K4Ag2SbAs (Amm2)

This crystal was derived from K2AgAs (C2221) by replacing 50% of the As by Sb in an ordered pattern.

The geometry is from PBE (VASP, 450 eV cutoff) under symmetry constraints. Single-point runs followed with the hybrid HSE06 (VASP) and r2SCAN (GPAW). Values from the machine-learned potential SevenNet-l3i5 follow a separate relaxation.

Computing times, on virtual CPUs of a shared server
Method | k-points | One run
PBE (VASP) | 4×4×4 | not given
r2SCAN (GPAW) | 4×4×4 | 10 min on 6 CPUs
HSE06 (VASP) | 2×2×3 | not given
SevenNet-l3i5 | n/a | under 1 s on 1 CPU
One run is the wall time to compute the 8-atom cell from scratch, at fixed geometry with those k-points, plus any analysis of its bands, orbitals and charges, which differs between methods.

Property | Method and value
Band gap (eV) | PBE gives 1.13, HSE06 gives 1.73, r2SCAN gives 1.45
Formation energy (eV/atom) | PBE gives −0.408, SevenNet-l3i5 gives −0.428
Volume per atom (Å³) | PBE gives 33.17, SevenNet-l3i5 gives 33.18
Bulk modulus (GPa) | PBE gives 18, SevenNet-l3i5 gives 16
Harmonic-mean electron mass (m_e) | PBE gives 0.279
Harmonic-mean hole mass (m_e) | PBE gives 1.47
Shear modulus (GPa) | PBE gives 9, SevenNet-l3i5 gives 7
Debye temperature from elasticity (K) | PBE gives 165, SevenNet-l3i5 gives 150

In PBE the gap is indirect; the valence edge is mainly As p and Sb p. Local-orbital PBE in the program GPAW disagrees on the harmonic-mean hole mass, giving 0.73 m_e.

At 0 K, PBE finds no imaginary vibration at the zone centre.

Orthorhombic, Amm2 (No. 38), with a = 6.273 Å, b = 10.385 Å, c = 8.147 Å
K 4e (1/2, 0.3320, 0.347), 4d (0, 0.1768, 0.140)
Sb 2b (1/2, 0, 0.242)
As 2a (0, 0, 0.764)
Ag 4c (0.241, 0, 0.510)